SiAsCl (Ima2)

The starting structure is that of SiS2 (Ibam), with S replaced by equal parts of As and Cl in one ordered arrangement.

How was it computed?
PBE+D3(BJ): plane-wave DFT (VASP), gave the structure
G0W0@PBE: many-body GW (VASP), at the PBE+D3(BJ) geometry
r2SCAN+D3(BJ): meta-GGA DFT (GPAW), at the PBE+D3(BJ) geometry

Computing times, on virtual CPUs of a shared server
Method | k-points | One run
PBE+D3(BJ) (VASP) | 6×6×6 | not given
r2SCAN+D3(BJ) (GPAW) | 6×6×6 | 2 min on 2 CPUs
HSE06@PBE (GPAW) | 4×4×4 | 2.8 min on 2 CPUs
G0W0@PBE (VASP) | 3×3×3 | not given
One run is the wall time to compute the 6-atom cell from scratch, at fixed geometry with those k-points, plus any analysis of its bands, orbitals and charges, which differs between methods.

A machine-learned potential finds that this structure, once disturbed, distorts and gains at least 34 meV per atom. The G0W0@PBE k-mesh misses a band edge, which was reached by a step of 0.48 eV along the PBE+D3(BJ) bands.

What does the calculation predict?
Band gap (eV): PBE+D3(BJ) gives 1.05, G0W0@PBE gives 2.05, r2SCAN+D3(BJ) gives 1.27
Formation energy (eV/atom): PBE+D3(BJ) gives −0.085
Volume per atom (Å³): PBE+D3(BJ) gives 26.72
Harmonic-mean electron mass (m_e): PBE+D3(BJ) gives 0.609, r2SCAN+D3(BJ) gives 0.626

In PBE+D3(BJ) the gap is indirect; the valence edge is mainly As p and Cl p; the conduction edge is mainly Si s, As p and Cl p. The machine-learned potential PET-MAD-S 1.6+D3(BJ) has no result, as it relaxes the crystal to another structure.

What is known of its stability?
At 0 K, PBE+D3(BJ) finds it unstable, with imaginary vibration at the zone centre (down to 62i cm⁻¹).

Where are the atoms?
The crystal is orthorhombic (Ima2). Its primitive cell in fractional coordinates:
a, b, c = 6.285, 6.285, 6.285 Å; α, β, γ = 125.73°, 81.53°, 124.29°
Si 0.2245 0.7245 0.5
Si 0.2245 0.2245 0
Cl 0.3875 0.2423 0.6452
Cl 0.5971 0.7423 0.3548
As 0.1753 0.7832 0.8921
As 0.8911 0.2832 0.1079